Computed properties of SrCa3O8 (P2)

This crystal was modelled from SrO2 (C2/c) by replacing 75% of the Sr by Ca in an ordered pattern.

Method
The geometry is from HSE06 (our DFT code, 420 eV cutoff) under symmetry constraints. Single-point runs followed with MS2 (VASP). Values from r2SCAN (our DFT code) and the machine-learned potential SevenNet-0 follow a separate relaxation.

Computing times, on virtual CPUs of a shared AMD EPYC server
Method | k-points | One run
HSE06 (our DFT code) | 7×4×4 | 97 s on 2 CPUs
r2SCAN (our DFT code) | 7×4×4 | 79 s on 1 CPU
MS2 (VASP) | 7×4×4 | not given
mTASK (VASP) | 7×4×4 | not given
SevenNet-0 | n/a | under 1 s on 1 CPU
One run is the wall time to compute the 12-atom cell from scratch, at fixed geometry with those k-points, plus any analysis of its bands, orbitals and charges, which differs between methods.

Properties
Property | HSE06 | r2SCAN | SevenNet-0 | MS2
Band gap (eV) | 5.20 | 3.55 | n/a | 3.77
Formation energy (eV/atom) | −1.962 | −2.130 | −1.945 | n/a
Volume per atom (Å³) | 13.31 | 13.22 | 13.60 | n/a
Bulk modulus (GPa) | n/a | n/a | 86 | n/a
Harmonic-mean electron mass (m_e) | n/a | 1.216 | n/a | 1.121
Harmonic-mean hole mass (m_e) | n/a | 1.51 | n/a | 1.52

In HSE06 the gap is indirect. mTASK in the program VASP disagrees on the harmonic-mean electron mass, giving 1.674 m_e.

Stability
At 0 K, HSE06 finds no imaginary vibration at the zone centre. Its HSE06 energy of mixing from SrO2 and CaO2 in the C2/c structure is +12 meV/atom.

Structure
The crystal is monoclinic (P2). Its primitive cell in fractional coordinates:
a, b, c = 3.707, 6.842, 7.107 Å; α, β, γ = 117.61°, 90°, 90°
O 0.8505 0.7496 0.407
O 0.3578 0.2528 0.4098
O 0.1386 0.2514 0.5808
O 0.6521 0.7276 0.5746
O 0.8505 0.2504 0.093
O 0.3578 0.7472 0.0902
O 0.1386 0.7486 0.9192
O 0.6521 0.2724 0.9254
Ca 0.3537 0.5 0.25
Ca 0.8607 0 0.25
Ca 0.6352 0.5 0.75
Sr 0.1525 0 0.75

Sr has 8 O at 2.50 to 2.51 Å; Ca has 8 O at 2.38 to 2.44 Å.